Computed properties of CdSb2PbO6 (R3)

This crystal was derived from CdBi2PbO6 (R3) by replacing Bi by Sb.

Our DFT code relaxed the cell in r2SCAN, with our DFT code's soft PAW datasets, plane waves to 500 eV, Gaussian smearing of 0.02 eV. A copy was also relaxed with the hybrid HSE06 (our DFT code) and PBEsol (our DFT code).

Computing times, on virtual CPUs of a shared AMD EPYC server
Method | k-points | One run
r2SCAN (our DFT code) | 6×6×6 | 75 s on 1 CPU
r2SCAN (VASP) | 6×6×6 | not given
PBEsol (our DFT code) | 6×6×6 | 33 s on 1 CPU
r2SCAN+rVV10 (our DFT code) | 6×6×6 | 54 s on 1 CPU
SCAN+rVV10 (VASP) | 6×6×6 | not given
HSE06 (our DFT code) | 4×4×4 | 58 s on 2 CPUs
ωB97X (VASP) | 3×3×3 | not given
One run is the wall time to compute the 10-atom cell from scratch, at fixed geometry with those k-points, plus any analysis of its bands, orbitals and charges, which differs between methods. Semilocal runs correct the energies, forces and stresses of HSE06 (our DFT code) and ωB97X (VASP) for a coarse k-mesh, and a single run's time leaves them out.

Spin-orbit coupling is left out of the properties listed below, though the crystal holds Pb and Sb.

Property | Method and value
Band gap (eV) | r2SCAN gives 1.59, HSE06 gives 2.34, PBEsol gives 1.38
Formation energy (eV/atom) | r2SCAN gives −1.185, HSE06 gives −1.025, PBEsol gives −1.102
Volume per atom (Å³) | r2SCAN gives 16.61, HSE06 gives 16.92, PBEsol gives 15.72
Mean static permittivity | PBEsol gives 14.4

In r2SCAN the gap is indirect; the valence edge is mainly O p; the conduction edge is mainly O p and Pb s. ωB97X typically makes a semiconductor's gap 4.2 eV too wide. The hybrid ωB97X in the program VASP disagrees on the band gap, giving 6.94 eV. BLYP in the program Quantum ESPRESSO disagrees on the volume per atom, giving 18.33 Å³.

At 0 K, r2SCAN finds no imaginary vibration at the zone centre.

The crystal is trigonal (R3). Its primitive cell in POSCAR format:
CdSb2PbO6
1.0
3.0279 1.7481 5.2285
-3.0279 1.7481 5.2285
0 -3.4963 5.2285
O Cd Pb Sb
6 1 1 2
Direct
0.6866 0.1692 0.8095
0.1692 0.8095 0.6866
0.8095 0.6866 0.1692
0.1941 0.2804 0.6835
0.2804 0.6835 0.1941
0.6835 0.1941 0.2804
0.5086 0.5086 0.5086
0.9974 0.9974 0.9974
0.8062 0.8062 0.8062
0.3064 0.3064 0.3064